Relaxed structures: TlGeVCl6

One point defect at a time was put into TlGeVCl6: V interstitial; O interstitial. The perfect cell has 27 atoms. Its lattice was held, and the atoms relaxed.

A neutral V interstitial in TlGeVCl6 (P312), 27-atom cell, spin-polarized, relaxed in r2SCAN:
{"group": "R3", "cell": {"a": 11.305, "c": 20.985}, "sites": [["Cl", "9b", 0.0812, 0.2118, 0.0797], ["Cl", "9b", 0.0925, 0.2387, 0.42], ["Cl", "9b", 0.1054, 0.213, 0.7692], ["Cl", "9b", 0.1943, 0.4516, 0.9063], ["Cl", "9b", 0.2031, 0.4513, 0.2181], ["Cl", "9b", 0.2077, 0.457, 0.5629], ["Ge", "3a", 0, 0, 0.0212], ["Ge", "3a", 0, 0, 0.1858], ["Ge", "3a", 0, 0, 0.4815], ["Tl", "9b", 0.0321, 0.6773, 0.3224], ["V", "3a", 0, 0, 0.8311], ["V", "9b", 0.003, 0.3262, 0.8258]]}

A neutral V interstitial in TlGeVCl6 (P312), 27-atom cell, spin-polarized, relaxed in PBEsol:
{"group": "R3", "cell": {"a": 11.29, "c": 20.339}, "sites": [["Cl", "9b", 0.075, 0.2106, 0.414], ["Cl", "9b", 0.0919, 0.2386, 0.7546], ["Cl", "9b", 0.0994, 0.2082, 0.1009], ["Cl", "9b", 0.1942, 0.4492, 0.5555], ["Cl", "9b", 0.1959, 0.4459, 0.2366], ["Cl", "9b", 0.2049, 0.0804, 0.2307], ["Ge", "3a", 0, 0, 0.347], ["Ge", "3a", 0, 0, 0.5135], ["Ge", "3a", 0, 0, 0.8176], ["Tl", "9b", 0.03, 0.6792, 0.6564], ["V", "3a", 0, 0, 0.164], ["V", "9b", 0.0053, 0.3256, 0.1595]]}

A neutral O interstitial in TlGeVCl6 (P312), 27-atom cell, spin-polarized, relaxed in r2SCAN:
{"group": "R32", "cell": {"a": 11.305, "c": 20.985}, "sites": [["Cl", "18f", 0.0863, 0.2184, 0.2735], ["Cl", "18f", 0.0869, 0.5152, 0.2573], ["Cl", "18f", 0.0986, 0.2305, 0.9381], ["Ge", "3a", 0, 0, 0], ["Ge", "6c", 0, 0, 0.4155], ["O", "3b", 0, 0, 0.5], ["Tl", "9e", 0, 0.6446, 0.5], ["V", "9d", 0, 0.3437, 0]]}

A neutral O interstitial in TlGeVCl6 (P312), 27-atom cell, spin-polarized, relaxed in PBEsol:
{"group": "R32", "cell": {"a": 11.29, "c": 20.339}, "sites": [["Cl", "18f", 0.0758, 0.5011, 0.7532], ["Cl", "18f", 0.0772, 0.2127, 0.7768], ["Cl", "18f", 0.1025, 0.5406, 0.1058], ["Ge", "3b", 0, 0, 0.5], ["Ge", "6c", 0, 0, 0.0888], ["O", "3a", 0, 0, 0], ["Tl", "9d", 0, 0.6544, 0], ["V", "9e", 0, 0.3373, 0.5]]}
